Relaxed structures: Ge3N4

One point defect at a time was put into Ge3N4: N vacancy (site 1 of 2); N vacancy (site 2 of 2); H interstitial. The perfect cell has 28 atoms. Its lattice was held, and the atoms relaxed.

A neutral N vacancy (site 1 of 2) in Ge3N4 (P63/m), 28-atom cell, spin-polarized, relaxed in PBE (GPAW):
{"group": "P-6", "cell": {"a": 8.157, "c": 6.247}, "sites": [["Ge", "3j", 0.4201, 0.1811, 0], ["Ge", "3k", 0.4047, 0.1722, 0.5], ["Ge", "6l", 0.1739, 0.768, 0.2493], ["N", "1f", "2/3", "1/3", 0.5], ["N", "2h", "1/3", "2/3", 0.2498], ["N", "3j", 0.0292, 0.7068, 0], ["N", "3k", 0.031, 0.706, 0.5], ["N", "6l", 0.3386, 0.0313, 0.249]]}

A neutral N vacancy (site 2 of 2) in Ge3N4 (P63/m), 28-atom cell, spin-polarized, relaxed in PBE (GPAW):
27
Lattice="0 0 6.2474 8.1571 0 0 -4.0786 7.0643 0" pbc="T T T"
N 2.613 0.183 0.783
N 6.692 2.164 0.792
Ge 0.273 2.879 0.778
N 0.003 4.722 0.762
N 2.929 4.714 0.798
Ge -1.732 5.393 0.781
Ge 1.457 5.923 0.836
Ge 2.599 1.198 2.343
Ge 5.807 1.565 2.343
N 1.116 2.324 2.343
N 4.084 2.307 2.343
Ge 3.818 4.162 2.343
N -2.638 4.94 2.343
Ge 1.457 5.923 3.85
N 2.613 0.183 3.902
N 6.692 2.164 3.894
Ge 0.273 2.879 3.907
N 0.003 4.722 3.923
N 2.929 4.714 3.887
Ge -1.732 5.393 3.905
Ge 2.637 1.206 5.466
Ge 5.807 1.663 5.466
N 1.133 2.323 5.466
N 4.083 2.369 5.466
Ge 3.796 4.211 5.466
N -2.632 4.931 5.466
N 1.524 6.876 5.466
